Relaxed structures: ScZr2Au3Al3

Biaxial strain was applied to ScZr2Au3Al3 in the (001) plane. Positive strain is tensile. Indices refer to the conventional cell of the ordered crystal (Amm2). On the hexagonal axes of the simpler crystal in which Sc and Zr aren't told apart, (001) is of the type {11-20}. The atoms and the rest of the lattice relaxed, so that the only stress is the imposed one.

ScZr2Au3Al3 (Amm2), relaxed in LDA (our DFT code):
{"group": "Amm2", "cell": {"a": 4.041, "b": 11.631, "c": 6.792}, "sites": [["Al", "2b", 0.5, 0, 0.3374], ["Al", "4e", 0.5, 0.1255, 0.7096], ["Au", "2a", 0, 0, 0.5893], ["Au", "4e", 0.5, 0.165, 0.0848], ["Sc", "2a", 0, 0, 0.0037], ["Zr", "4d", 0, 0.21, 0.3784]]}

ScZr2Au3Al3 (Amm2), relaxed in r2SCAN-L (VASP):
{"group": "Amm2", "cell": {"a": 4.118, "b": 11.795, "c": 6.882}, "sites": [["Al", "2b", 0.5, 0, 0.3403], ["Al", "4e", 0.5, 0.1251, 0.7079], ["Au", "2a", 0, 0, 0.5903], ["Au", "4e", 0.5, 0.1644, 0.0846], ["Sc", "2a", 0, 0, 0.0045], ["Zr", "4d", 0, 0.2105, 0.3779]]}

ScZr2Au3Al3 (Amm2), -1% biaxial strain in the (001) plane, relaxed in r2SCAN (our DFT code):
{"group": "Amm2", "cell": {"a": 4.073, "b": 11.656, "c": 6.934}, "sites": [["Al", "2b", 0.5, 0, 0.3392], ["Al", "4e", 0.5, 0.1245, 0.71], ["Au", "2a", 0, 0, 0.5903], ["Au", "4e", 0.5, 0.1654, 0.0847], ["Sc", "2a", 0, 0, 0.0028], ["Zr", "4d", 0, 0.2102, 0.3771]]}

ScZr2Au3Al3 (Amm2), -1% biaxial strain in the (001) plane, relaxed in PBEsol (VASP):
{"group": "Amm2", "cell": {"a": 4.037, "b": 11.603, "c": 6.908}, "sites": [["Al", "2b", 0.5, 0, 0.3382], ["Al", "4e", 0.5, 0.1252, 0.7106], ["Au", "2a", 0, 0, 0.5902], ["Au", "4e", 0.5, 0.1653, 0.0844], ["Sc", "2a", 0, 0, 0.0023], ["Zr", "4d", 0, 0.2097, 0.3776]]}

ScZr2Au3Al3 (Amm2), -1% biaxial strain in the (001) plane, relaxed in LDA (our DFT code):
{"group": "Amm2", "cell": {"a": 4.001, "b": 11.514, "c": 6.858}, "sites": [["Al", "2b", 0.5, 0, 0.3377], ["Al", "4e", 0.5, 0.1253, 0.711], ["Au", "2a", 0, 0, 0.5905], ["Au", "4e", 0.5, 0.165, 0.0843], ["Sc", "2a", 0, 0, 0.0018], ["Zr", "4d", 0, 0.2095, 0.3778]]}

ScZr2Au3Al3 (Amm2), -1% biaxial strain in the (001) plane, relaxed in r2SCAN-L (VASP):
{"group": "Amm2", "cell": {"a": 4.077, "b": 11.678, "c": 6.949}, "sites": [["Al", "2b", 0.5, 0, 0.3402], ["Al", "4e", 0.5, 0.1246, 0.7097], ["Au", "2a", 0, 0, 0.5911], ["Au", "4e", 0.5, 0.1647, 0.0844], ["Sc", "2a", 0, 0, 0.0022], ["Zr", "4d", 0, 0.21, 0.3771]]}

ScZr2Au3Al3 (Amm2), -1% biaxial strain in the (001) plane, relaxed in HSE06 (our DFT code):
{"group": "Amm2", "cell": {"a": 4.081, "b": 11.629, "c": 6.927}, "sites": [["Al", "2b", 0.5, 0, 0.3387], ["Al", "4e", 0.5, 0.1245, 0.7104], ["Au", "2a", 0, 0, 0.5898], ["Au", "4e", 0.5, 0.1657, 0.0848], ["Sc", "2a", 0, 0, 0.0045], ["Zr", "4d", 0, 0.211, 0.3763]]}

ScZr2Au3Al3 (Amm2), +1% biaxial strain in the (001) plane, relaxed in r2SCAN (our DFT code):
{"group": "Amm2", "cell": {"a": 4.156, "b": 11.892, "c": 6.809}, "sites": [["Al", "2b", 0.5, 0, 0.6612], ["Al", "4e", 0.5, 0.125, 0.2921], ["Au", "2a", 0, 0, 0.4125], ["Au", "4e", 0.5, 0.1652, 0.9141], ["Sc", "2a", 0, 0, 0.9938], ["Zr", "4d", 0, 0.211, 0.622]]}

ScZr2Au3Al3 (Amm2), +1% biaxial strain in the (001) plane, relaxed in PBEsol (VASP):
{"group": "Amm2", "cell": {"a": 4.119, "b": 11.837, "c": 6.778}, "sites": [["Al", "2b", 0.5, 0, 0.6623], ["Al", "4e", 0.5, 0.1256, 0.2919], ["Au", "2a", 0, 0, 0.4126], ["Au", "4e", 0.5, 0.1652, 0.9142], ["Sc", "2a", 0, 0, 0.9943], ["Zr", "4d", 0, 0.2106, 0.6212]]}

ScZr2Au3Al3 (Amm2), +1% biaxial strain in the (001) plane, relaxed in LDA (our DFT code):
{"group": "Amm2", "cell": {"a": 4.082, "b": 11.746, "c": 6.726}, "sites": [["Al", "2b", 0.5, 0, 0.6628], ["Al", "4e", 0.5, 0.1258, 0.2916], ["Au", "2a", 0, 0, 0.4123], ["Au", "4e", 0.5, 0.1649, 0.9144], ["Sc", "2a", 0, 0, 0.9948], ["Zr", "4d", 0, 0.2104, 0.621]]}

ScZr2Au3Al3 (Amm2), +1% biaxial strain in the (001) plane, relaxed in r2SCAN-L (VASP):
{"group": "Amm2", "cell": {"a": 4.159, "b": 11.914, "c": 6.811}, "sites": [["Al", "2b", 0.5, 0, 0.6593], ["Al", "4e", 0.5, 0.126, 0.2945], ["Au", "2a", 0, 0, 0.4107], ["Au", "4e", 0.5, 0.1638, 0.9149], ["Sc", "2a", 0, 0, 0.9931], ["Zr", "4d", 0, 0.211, 0.621]]}

ScZr2Au3Al3 (Amm2), +1% biaxial strain in the (001) plane, relaxed in HSE06 (our DFT code):
{"group": "Amm2", "cell": {"a": 4.163, "b": 11.864, "c": 6.806}, "sites": [["Al", "2b", 0.5, 0, 0.6616], ["Al", "4e", 0.5, 0.1251, 0.2916], ["Au", "2a", 0, 0, 0.4129], ["Au", "4e", 0.5, 0.1656, 0.9139], ["Sc", "2a", 0, 0, 0.9921], ["Zr", "4d", 0, 0.2118, 0.6232]]}

ScZr2Au3Al3 (Amm2), +2% biaxial strain in the (001) plane, relaxed in r2SCAN (our DFT code):
{"group": "Amm2", "cell": {"a": 4.197, "b": 12.009, "c": 6.745}, "sites": [["Al", "2b", 0.5, 0, 0.6614], ["Al", "4e", 0.5, 0.1256, 0.293], ["Au", "2a", 0, 0, 0.4144], ["Au", "4e", 0.5, 0.165, 0.9133], ["Sc", "2a", 0, 0, 0.9929], ["Zr", "4d", 0, 0.2111, 0.6213]]}

ScZr2Au3Al3 (Amm2), +2% biaxial strain in the (001) plane, relaxed in PBEsol (VASP):
{"group": "Amm2", "cell": {"a": 4.159, "b": 11.954, "c": 6.713}, "sites": [["Al", "2b", 0.5, 0, 0.6625], ["Al", "4e", 0.5, 0.1261, 0.293], ["Au", "2a", 0, 0, 0.4146], ["Au", "4e", 0.5, 0.1651, 0.9132], ["Sc", "2a", 0, 0, 0.9933], ["Zr", "4d", 0, 0.2109, 0.6206]]}

ScZr2Au3Al3 (Amm2), +2% biaxial strain in the (001) plane, relaxed in LDA (our DFT code):
{"group": "Amm2", "cell": {"a": 4.122, "b": 11.863, "c": 6.661}, "sites": [["Al", "2b", 0.5, 0, 0.6631], ["Al", "4e", 0.5, 0.1263, 0.2927], ["Au", "2a", 0, 0, 0.4142], ["Au", "4e", 0.5, 0.1648, 0.9134], ["Sc", "2a", 0, 0, 0.9937], ["Zr", "4d", 0, 0.2107, 0.6203]]}

ScZr2Au3Al3 (Amm2), +2% biaxial strain in the (001) plane, relaxed in r2SCAN-L (VASP):
{"group": "Amm2", "cell": {"a": 4.2, "b": 12.032, "c": 6.744}, "sites": [["Al", "2b", 0.5, 0, 0.6595], ["Al", "4e", 0.5, 0.1265, 0.2957], ["Au", "2a", 0, 0, 0.4128], ["Au", "4e", 0.5, 0.1636, 0.9141], ["Sc", "2a", 0, 0, 0.9919], ["Zr", "4d", 0, 0.2114, 0.6201]]}

ScZr2Au3Al3 (Amm2), +2% biaxial strain in the (001) plane, relaxed in HSE06 (our DFT code):
{"group": "Amm2", "cell": {"a": 4.204, "b": 11.981, "c": 6.745}, "sites": [["Al", "2b", 0.5, 0, 0.6617], ["Al", "4e", 0.5, 0.1258, 0.2925], ["Au", "2a", 0, 0, 0.4149], ["Au", "4e", 0.5, 0.1654, 0.913], ["Sc", "2a", 0, 0, 0.9914], ["Zr", "4d", 0, 0.212, 0.6226]]}

ScZr2Au3Al3 (Amm2), +2% biaxial strain in the (001) plane, other dimensions held, relaxed in r2SCAN (our DFT code):
{"group": "Amm2", "cell": {"a": 4.197, "b": 12.009, "c": 6.872}, "sites": [["Al", "2b", 0.5, 0, 0.6618], ["Al", "4e", 0.5, 0.1253, 0.2918], ["Au", "2a", 0, 0, 0.4132], ["Au", "4e", 0.5, 0.1655, 0.914], ["Sc", "2a", 0, 0, 0.9945], ["Zr", "4d", 0, 0.2107, 0.6215]]}

ScZr2Au3Al3 (Amm2), +2% biaxial strain in the (001) plane, other dimensions held, relaxed in PBEsol (VASP):
{"group": "Amm2", "cell": {"a": 4.159, "b": 11.954, "c": 6.843}, "sites": [["Al", "2b", 0.5, 0, 0.663], ["Al", "4e", 0.5, 0.126, 0.2916], ["Au", "2a", 0, 0, 0.4133], ["Au", "4e", 0.5, 0.1655, 0.9141], ["Sc", "2a", 0, 0, 0.995], ["Zr", "4d", 0, 0.2103, 0.6208]]}

ScZr2Au3Al3 (Amm2), +2% biaxial strain in the (001) plane, other dimensions held, relaxed in LDA (our DFT code):
{"group": "Amm2", "cell": {"a": 4.122, "b": 11.863, "c": 6.792}, "sites": [["Al", "2b", 0.5, 0, 0.6637], ["Al", "4e", 0.5, 0.1262, 0.2912], ["Au", "2a", 0, 0, 0.413], ["Au", "4e", 0.5, 0.1653, 0.9142], ["Sc", "2a", 0, 0, 0.9955], ["Zr", "4d", 0, 0.2102, 0.6205]]}

ScZr2Au3Al3 (Amm2), +2% biaxial strain in the (001) plane, other dimensions held, relaxed in r2SCAN-L (VASP):
{"group": "Amm2", "cell": {"a": 4.2, "b": 12.032, "c": 6.883}, "sites": [["Al", "2b", 0.5, 0, 0.6601], ["Al", "4e", 0.5, 0.126, 0.2932], ["Au", "2a", 0, 0, 0.4119], ["Au", "4e", 0.5, 0.1643, 0.9147], ["Sc", "2a", 0, 0, 0.9944], ["Zr", "4d", 0, 0.2107, 0.6209]]}

ScZr2Au3Al3 (Amm2), +2% biaxial strain in the (001) plane, other dimensions held, relaxed in HSE06 (our DFT code):
{"group": "Amm2", "cell": {"a": 4.204, "b": 11.981, "c": 6.865}, "sites": [["Al", "2b", 0.5, 0, 0.6622], ["Al", "4e", 0.5, 0.1255, 0.2913], ["Au", "2a", 0, 0, 0.4136], ["Au", "4e", 0.5, 0.1658, 0.9137], ["Sc", "2a", 0, 0, 0.9925], ["Zr", "4d", 0, 0.2116, 0.6229]]}
